Relaxed structures: Cu2AlGaS4

One point defect at a time was put into Cu2AlGaS4: Ga vacancy; Al vacancy; F interstitial. The perfect cell has 32 atoms. Its lattice was held, and the atoms relaxed.

A neutral Ga vacancy in Cu2AlGaS4 (P-3m1), 32-atom cell, spin-polarized, relaxed in PBE (GPAW):
{"group": "P-3m1", "cell": {"a": 7.226, "c": 13.813}, "sites": [["Al", "1a", 0, 0, 0], ["Al", "3e", 0, 0.5, 0], ["Cu", "2d", "1/3", "2/3", 0.7509], ["Cu", "6i", 0.2008, 0.4015, 0.2493], ["Ga", "3f", 0, 0.5, 0.5], ["S", "2d", "1/3", "2/3", 0.5967], ["S", "2d", "1/3", "2/3", 0.9065], ["S", "6i", 0.1681, 0.3363, 0.4017], ["S", "6i", 0.1687, 0.3373, 0.0925]]}

A neutral Al vacancy in Cu2AlGaS4 (P-3m1), 32-atom cell, relaxed in PBE (GPAW):
{"group": "P-3m1", "cell": {"a": 7.226, "c": 13.813}, "sites": [["Al", "3e", 0, 0.5, 0], ["Cu", "2d", "1/3", "2/3", 0.7517], ["Cu", "6i", 0.1994, 0.3987, 0.248], ["Ga", "1b", 0, 0, 0.5], ["Ga", "3f", 0, 0.5, 0.5], ["S", "2d", "1/3", "2/3", 0.5972], ["S", "2d", "1/3", "2/3", 0.9065], ["S", "6i", 0.1687, 0.3374, 0.4037], ["S", "6i", 0.1729, 0.3458, 0.0944]]}

A neutral F interstitial in Cu2AlGaS4 (P-3m1), 32-atom cell, spin-polarized, relaxed in PBE (GPAW):
{"group": "P3m1", "cell": {"a": 7.226, "c": 13.813}, "sites": [["Al", "1b", "1/3", "2/3", 0.0064], ["Al", "3d", 0.333, 0.1665, 0.0019], ["Cu", "1a", 0, 0, 0.251], ["Cu", "1c", "2/3", "1/3", 0.7541], ["Cu", "3d", 0.1658, 0.3316, 0.7536], ["Cu", "3d", 0.5144, 0.0289, 0.2509], ["F", "1a", 0, 0, 0.7538], ["Ga", "1b", "1/3", "2/3", 0.4958], ["Ga", "3d", 0.3323, 0.1662, 0.5036], ["S", "1a", 0, 0, 0.0946], ["S", "1a", 0, 0, 0.4066], ["S", "1c", "2/3", "1/3", 0.5992], ["S", "1c", "2/3", "1/3", 0.9098], ["S", "3d", 0.1704, 0.3408, 0.9126], ["S", "3d", 0.1712, 0.3423, 0.5958], ["S", "3d", 0.502, 0.0041, 0.0954], ["S", "3d", 0.5028, 0.0056, 0.4055]]}
